Relaxed structures: SnSb2Te4

The amount of Ga in SnSb2Te4 was varied, by putting it in place of one Sn atom in cells of 49 and 28 atoms. In each cell the atoms and the lattice relaxed.

SnSb2Te4 (R-3m), relaxed in r2SCAN+rVV10 (our DFT code):
{"group": "R-3m", "cell": {"a": 4.332, "c": 42.135}, "sites": [["Sb", "6c", 0, 0, 0.4249], ["Sn", "3a", 0, 0, 0], ["Te", "6c", 0, 0, 0.1308], ["Te", "6c", 0, 0, 0.2887]]}

SnSb2Te4 (R-3m), relaxed in LDA (CP2K):
{"group": "R-3m", "cell": {"a": 4.314, "c": 40.628}, "sites": [["Sb", "6c", 0, 0, 0.4267], ["Sn", "3a", 0, 0, 0], ["Te", "6c", 0, 0, 0.1343], ["Te", "6c", 0, 0, 0.288]]}

Ga substituting for Sn in SnSb2Te4 (R-3m), 14.3% Ga, relaxed in r2SCAN+rVV10 (our DFT code):
{"group": "R-3", "cell": {"a": 11.43, "c": 41.829}, "sites": [["Ga", "3a", 0, 0, 0], ["Sb", "6c", 0, 0, 0.4258], ["Sb", "18f", 0.0443, 0.8066, 0.2419], ["Sb", "18f", 0.0473, 0.8092, 0.0919], ["Sn", "18f", 0.0492, 0.8084, 0.6666], ["Te", "6c", 0, 0, 0.1319], ["Te", "6c", 0, 0, 0.2889], ["Te", "18f", 0.0467, 0.809, 0.7982], ["Te", "18f", 0.0471, 0.8143, 0.9559], ["Te", "18f", 0.0475, 0.8083, 0.5347], ["Te", "18f", 0.0479, 0.8104, 0.3783]]}

Ga substituting for Sn in SnSb2Te4 (R-3m), 14.3% Ga, relaxed in rVV10 (our DFT code):
{"group": "R-3", "cell": {"a": 11.705, "c": 41.918}, "sites": [["Ga", "3a", 0, 0, 0], ["Sb", "6c", 0, 0, 0.4274], ["Sb", "18f", 0.0435, 0.2376, 0.2402], ["Sb", "18f", 0.0469, 0.2383, 0.094], ["Sn", "18f", 0.0496, 0.2409, 0.6666], ["Te", "6c", 0, 0, 0.1343], ["Te", "6c", 0, 0, 0.288], ["Te", "18f", 0.0471, 0.2378, 0.8005], ["Te", "18f", 0.0475, 0.2353, 0.9545], ["Te", "18f", 0.0476, 0.2386, 0.5326], ["Te", "18f", 0.0477, 0.2376, 0.3791]]}

Ga substituting for Sn in SnSb2Te4 (R-3m), 14.3% Ga, relaxed in LDA (CP2K):
{"group": "R-3", "cell": {"a": 11.373, "c": 40.527}, "sites": [["Ga", "3a", 0, 0, 0], ["Sb", "6c", 0, 0, 0.4272], ["Sb", "18f", 0.0436, 0.2376, 0.2406], ["Sb", "18f", 0.0473, 0.2383, 0.0937], ["Sn", "18f", 0.0496, 0.2407, 0.6666], ["Te", "6c", 0, 0, 0.1353], ["Te", "6c", 0, 0, 0.2882], ["Te", "18f", 0.0462, 0.2371, 0.8012], ["Te", "18f", 0.0468, 0.2327, 0.9554], ["Te", "18f", 0.0477, 0.2388, 0.5318], ["Te", "18f", 0.0479, 0.238, 0.3788]]}

Ga substituting for Sn in SnSb2Te4 (R-3m), 25% Ga, relaxed in r2SCAN+rVV10 (our DFT code):
{"group": "R-3m", "cell": {"a": 8.601, "c": 41.678}, "sites": [["Ga", "3a", 0, 0, 0], ["Sb", "6c", 0, 0, 0.4216], ["Sb", "18h", 0.0003, 0.5001, 0.5739], ["Sn", "9e", 0, 0.5, 0], ["Te", "6c", 0, 0, 0.1333], ["Te", "6c", 0, 0, 0.2882], ["Te", "18h", 0.0039, 0.5019, 0.1318], ["Te", "18h", 0.0069, 0.5035, 0.7104]]}

Ga substituting for Sn in SnSb2Te4 (R-3m), 25% Ga, relaxed in rVV10 (our DFT code):
{"group": "R-3m", "cell": {"a": 8.813, "c": 41.818}, "sites": [["Ga", "3a", 0, 0, 0], ["Sb", "6c", 0, 0, 0.4233], ["Sb", "18h", 0.0001, 0.5, 0.4278], ["Sn", "9e", 0, 0.5, 0], ["Te", "6c", 0, 0, 0.1353], ["Te", "6c", 0, 0, 0.2874], ["Te", "18h", 0.003, 0.5015, 0.134], ["Te", "18h", 0.0043, 0.5022, 0.7117]]}

Ga substituting for Sn in SnSb2Te4 (R-3m), 25% Ga, relaxed in LDA (CP2K):
{"group": "R-3m", "cell": {"a": 8.554, "c": 40.522}, "sites": [["Ga", "3a", 0, 0, 0], ["Sb", "6c", 0, 0, 0.4229], ["Sb", "18h", 0.0008, 0.5004, 0.5727], ["Sn", "9e", 0, 0.5, 0], ["Te", "6c", 0, 0, 0.1361], ["Te", "6c", 0, 0, 0.2878], ["Te", "18h", 0.0042, 0.5021, 0.1344], ["Te", "18h", 0.0074, 0.5037, 0.7108]]}
